Tetragonal ErCoAgB2 from first principles

ErCoAgB2 was modelled from ErCoCuB2 (I-4m2; itself made from ErCo2B2 by substitution) by replacing Cu by Ag.

How was it computed?
We optimised the atoms and lattice with plane-wave PBEsol in VASP, keeping the symmetry. We then ran r2SCAN (VASP) on the result. For comparison we relaxed it with the machine-learned potential MACE-MPA-0.

Computing times, on virtual CPUs of a shared server
Method | k-points | One run
PBEsol (VASP) | 10×10×10 | 2.9 min on 6 CPUs
r2SCAN (VASP) | 10×10×10 | 8.8 min on 6 CPUs
MACE-MPA-0 | n/a | under 1 s on 1 CPU
One run is the wall time to compute the 5-atom cell from scratch, at fixed geometry with those k-points, plus any analysis of its bands, orbitals and charges, which differs between methods.

PBEsol: Without U the 4f levels lie too near the Fermi level. r2SCAN: Without U the 4f levels lie too near the Fermi level. The spins were started parallel, and another order may lie lower.

Where are the atoms?
data_ErCoAgB2
_symmetry_space_group_name_H-M 'I-4m2'
_symmetry_Int_Tables_number 119
_cell_length_a 3.656
_cell_length_b 3.656
_cell_length_c 9.076
_cell_angle_alpha 90
_cell_angle_beta 90
_cell_angle_gamma 90
loop_
_atom_site_label
_atom_site_fract_x
_atom_site_fract_y
_atom_site_fract_z
B1 0 0 0.4029
Co1 0.5 0 0.25
Ag1 0 0.5 0.25
Er1 0 0 0

What does the calculation predict?
Method | Formation energy (eV/atom) | Spin moment per atom (μB) | Volume per atom (Å³) | Bulk modulus (GPa)
PBEsol | −0.068 | 0.53 | 12.13 | n/a
MACE-MPA-0 | −0.101 | n/a | 12.52 | 138
r2SCAN | n/a | 0.81 | n/a | n/a

It has no band gap in PBEsol, and the states at the Fermi level are mainly Er f.

What is known of its stability?
At 0 K, MACE-MPA-0 finds it unstable, with imaginary vibration in a supercell of 40 atoms (down to 36i cm⁻¹).